Relaxed structures: VSnO4

In VSnO4, a fraction x of the Sn atoms was replaced by Nb. Every composition used one cell of 12 atoms with 2 of these sites, and the atoms and the lattice relaxed.

VSnO4 (Cmmm), spin-polarized, relaxed in r2SCAN (VASP):
{"group": "Cmmm", "cell": {"a": 6.485, "b": 6.529, "c": 3.11}, "sites": [["O", "4h", 0.2083, 0, 0.5], ["O", "4i", 0, 0.3142, 0], ["Sn", "2a", 0, 0, 0], ["V", "2c", 0, 0.5, 0.5]]}

NbV2SnO8 (Immm), spin-polarized, unstable to distortion according to a learned potential, relaxed in PBEsol (VASP):
{"group": "Immm", "cell": {"a": 6.118, "b": 6.508, "c": 6.58}, "sites": [["Nb", "2a", 0, 0, 0], ["O", "4g", 0, 0.3088, 0], ["O", "4h", 0, 0.1858, 0.5], ["O", "8m", 0.2396, 0, 0.2031], ["Sn", "2b", 0, 0.5, 0.5], ["V", "4f", 0.2491, 0, 0.5]]}
